Relaxed structures: NiCu

In NiCu, one Ni atom in 16 was replaced by Co, Pd or Ag. All runs used one cell of 32 atoms, in which the atoms and the lattice relaxed.

NiCu (P4/mmm), relaxed in r2SCAN (VASP):
{"group": "P4/mmm", "cell": {"a": 2.472, "c": 3.568}, "sites": [["Cu", "1a", 0, 0, 0], ["Ni", "1d", 0.5, 0.5, 0.5]]}

Co substituting for Ni in NiCu (P4/mmm), 1 in 16, spin-polarized, relaxed in r2SCAN (VASP):
{"group": "I4/mmm", "cell": {"a": 9.917, "c": 7.134}, "sites": [["Co", "2a", 0, 0, 0], ["Cu", "16k", 0.1249, 0.3751, 0.25], ["Cu", "16m", 0.1256, 0.1256, 0.2536], ["Ni", "2b", 0, 0, 0.5], ["Ni", "4c", 0, 0.5, 0], ["Ni", "8h", 0.2491, 0.2491, 0], ["Ni", "8i", 0, 0.247, 0], ["Ni", "8j", 0, 0.2511, 0.5]]}

Co substituting for Ni in NiCu (P4/mmm), 1 in 16, spin-polarized, relaxed in PBEsol (VASP):
{"group": "I4/mmm", "cell": {"a": 9.861, "c": 7.114}, "sites": [["Co", "2a", 0, 0, 0], ["Cu", "16k", 0.1249, 0.3751, 0.25], ["Cu", "16m", 0.1252, 0.1252, 0.2521], ["Ni", "2b", 0, 0, 0.5], ["Ni", "4c", 0, 0.5, 0], ["Ni", "8h", 0.2497, 0.2497, 0], ["Ni", "8i", 0, 0.2472, 0], ["Ni", "8j", 0, 0.2506, 0.5]]}

Pd substituting for Ni in NiCu (P4/mmm), 1 in 16, relaxed in r2SCAN (VASP):
{"group": "I4/mmm", "cell": {"a": 9.939, "c": 7.166}, "sites": [["Cu", "16k", 0.1246, 0.3754, 0.25], ["Cu", "16m", 0.1272, 0.1272, 0.2555], ["Ni", "2b", 0, 0, 0.5], ["Ni", "4c", 0, 0.5, 0], ["Ni", "8h", 0.2484, 0.2484, 0], ["Ni", "8i", 0, 0.2557, 0], ["Ni", "8j", 0, 0.2515, 0.5], ["Pd", "2a", 0, 0, 0]]}

Ag substituting for Ni in NiCu (P4/mmm), 1 in 16, relaxed in r2SCAN (VASP):
{"group": "I4/mmm", "cell": {"a": 9.969, "c": 7.159}, "sites": [["Ag", "2a", 0, 0, 0], ["Cu", "16k", 0.1245, 0.3755, 0.25], ["Cu", "16m", 0.1279, 0.1279, 0.2575], ["Ni", "2b", 0, 0, 0.5], ["Ni", "4c", 0, 0.5, 0], ["Ni", "8h", 0.2476, 0.2476, 0], ["Ni", "8i", 0, 0.2575, 0], ["Ni", "8j", 0, 0.252, 0.5]]}

Ag substituting for Ni in NiCu (P4/mmm), 1 in 16, relaxed in PBEsol (VASP):
{"group": "I4/mmm", "cell": {"a": 9.945, "c": 7.115}, "sites": [["Ag", "2a", 0, 0, 0], ["Cu", "16k", 0.1245, 0.3755, 0.25], ["Cu", "16m", 0.1278, 0.1278, 0.257], ["Ni", "2b", 0, 0, 0.5], ["Ni", "4c", 0, 0.5, 0], ["Ni", "8h", 0.2477, 0.2477, 0], ["Ni", "8i", 0, 0.2569, 0], ["Ni", "8j", 0, 0.2518, 0.5]]}
